Relaxed structures: BiSbTe3

In a sheet of BiSbTe3, every Te atom was replaced by S or Se. Each began in the structure of BiSbTe3, and the atoms and the in-plane lattice relaxed within its symmetry.

A sheet of BiSbS3, relaxed in PBEsol (VASP):
10
Lattice="0 -6.8646 0 3.9206 0 0 0 0 19.5455" pbc="T T F"
S 2.94 -4.135 6.505
S 0.98 -0.455 6.519
Sb 2.94 -6.262 7.892
Bi 0.98 -2.883 7.998
S 0.98 -5.093 9.757
S 2.94 -1.771 9.788
Bi 2.94 -3.981 11.547
Sb 0.98 -0.602 11.654
S 2.94 -6.409 13.026
S 0.98 -2.73 13.04

A sheet of BiSbSe3, relaxed in PBEsol (VASP):
10
Lattice="0 -7.0401 0 4.0516 0 0 0 0 19.882" pbc="T T F"
Se 3.039 -4.185 6.476
Se 1.013 -0.507 6.488
Sb 3.039 -6.427 7.994
Bi 1.013 -2.943 8.088
Se 1.013 -5.295 9.92
Se 3.039 -1.745 9.962
Bi 3.039 -4.097 11.794
Sb 1.013 -0.613 11.888
Se 3.039 -6.533 13.394
Se 1.013 -2.855 13.406
